Relaxed structures: CoSi2

Films of CoSi2 with (110) faces were cut to different thicknesses. Each has the bulk's composition, and bare surfaces. The in-plane lattice was held at the bulk's, and all atoms relaxed.

The (110) surface of CoSi2 (Fm-3m), 3.8 Å film, relaxed in PBE (VASP):
6
Lattice="3.7887 0 0 0 5.3581 0 0 0 14.8944" pbc="T T F"
Co 1.894 2.679 6.418
Si 0 1.292 6.59
Si 0 4.066 6.59
Si 1.894 1.387 8.304
Si 1.894 3.971 8.304
Co 0 0 8.477
